Relaxed structures: GeSi4C4Sn

Biaxial strain was applied to GeSi4C4Sn in the (001) plane. Positive strain is tensile. Indices refer to the conventional cell of the ordered crystal (Imm2). The atoms and the rest of the lattice relaxed, so that the only stress is the imposed one.

GeSi4C4Sn (Imm2), -2% biaxial strain in the (001) plane, relaxed in PBE (VASP):
{"group": "Imm2", "cell": {"a": 3.06, "b": 17.676, "c": 4.716}, "sites": [["C", "4d", 0, 0.127, 0.0045], ["C", "4d", 0, 0.2925, 0.001], ["Ge", "2b", 0, 0.5, 0.9127], ["Si", "4d", 0, 0.2062, 0.7419], ["Si", "4d", 0, 0.3717, 0.7324], ["Sn", "2a", 0, 0, 0.8777]]}
